Relaxed structures: LiRhB2

In LiRhB2, one B atom in 12 was replaced by C or P. All runs used one cell of 24 atoms, in which the atoms and the lattice relaxed.

LiRhB2 (P-6m2), relaxed in r2SCAN (VASP):
{"group": "P-6m2", "cell": {"a": 3.73, "c": 3.218}, "sites": [["B", "2g", 0, 0, 0.251], ["Li", "1c", "1/3", "2/3", 0], ["Rh", "1f", "2/3", "1/3", 0.5]]}

LiRhB2 (P-6m2), relaxed in PBEsol (GPAW):
{"group": "P-6m2", "cell": {"a": 3.714, "c": 3.23}, "sites": [["B", "2g", 0, 0, 0.2511], ["Li", "1c", "1/3", "2/3", 0], ["Rh", "1f", "2/3", "1/3", 0.5]]}

C substituting for B in LiRhB2 (P-6m2), 1 in 12, relaxed in r2SCAN (VASP):
{"group": "P31m", "cell": {"a": 6.491, "c": 6.357}, "sites": [["B", "1a", 0, 0, 0.1124], ["B", "1a", 0, 0, 0.3807], ["B", "1a", 0, 0, 0.6447], ["B", "2b", "1/3", "2/3", 0.1251], ["B", "2b", "1/3", "2/3", 0.3721], ["B", "2b", "1/3", "2/3", 0.6234], ["B", "2b", "1/3", "2/3", 0.874], ["C", "1a", 0, 0, 0.876], ["Li", "3c", 0, 0.3311, 0.9964], ["Li", "3c", 0, 0.3357, 0.4989], ["Rh", "3c", 0, 0.6575, 0.7473], ["Rh", "3c", 0, 0.6821, 0.2564]]}

C substituting for B in LiRhB2 (P-6m2), 1 in 12, relaxed in PBEsol (GPAW):
{"group": "P31m", "cell": {"a": 6.461, "c": 6.376}, "sites": [["B", "1a", 0, 0, 0.1117], ["B", "1a", 0, 0, 0.3779], ["B", "1a", 0, 0, 0.6418], ["B", "2b", "1/3", "2/3", 0.1251], ["B", "2b", "1/3", "2/3", 0.3727], ["B", "2b", "1/3", "2/3", 0.624], ["B", "2b", "1/3", "2/3", 0.874], ["C", "1a", 0, 0, 0.8747], ["Li", "3c", 0, 0.3334, 0.9967], ["Li", "3c", 0, 0.3361, 0.5001], ["Rh", "3c", 0, 0.6606, 0.7479], ["Rh", "3c", 0, 0.6781, 0.2561]]}

P substituting for B in LiRhB2 (P-6m2), 1 in 12, relaxed in r2SCAN (VASP):
{"group": "P31m", "cell": {"a": 6.505, "c": 6.614}, "sites": [["B", "1a", 0, 0, 0.1429], ["B", "1a", 0, 0, 0.3726], ["B", "1a", 0, 0, 0.6053], ["B", "2b", "1/3", "2/3", 0.1281], ["B", "2b", "1/3", "2/3", 0.3773], ["B", "2b", "1/3", "2/3", 0.6301], ["B", "2b", "1/3", "2/3", 0.8775], ["Li", "3c", 0, 0.3359, 0.4952], ["Li", "3c", 0, 0.3478, 0.0068], ["P", "1a", 0, 0, 0.8766], ["Rh", "3c", 0, 0.6621, 0.2625], ["Rh", "3c", 0, 0.6729, 0.7277]]}

P substituting for B in LiRhB2 (P-6m2), 1 in 12, relaxed in PBEsol (GPAW):
{"group": "P31m", "cell": {"a": 6.472, "c": 6.649}, "sites": [["B", "1a", 0, 0, 0.1437], ["B", "1a", 0, 0, 0.3739], ["B", "1a", 0, 0, 0.6068], ["B", "2b", "1/3", "2/3", 0.1274], ["B", "2b", "1/3", "2/3", 0.3759], ["B", "2b", "1/3", "2/3", 0.6289], ["B", "2b", "1/3", "2/3", 0.8769], ["Li", "3c", 0, 0.3354, 0.4958], ["Li", "3c", 0, 0.3483, 0.0062], ["P", "1a", 0, 0, 0.8773], ["Rh", "3c", 0, 0.6638, 0.2656], ["Rh", "3c", 0, 0.6689, 0.7257]]}
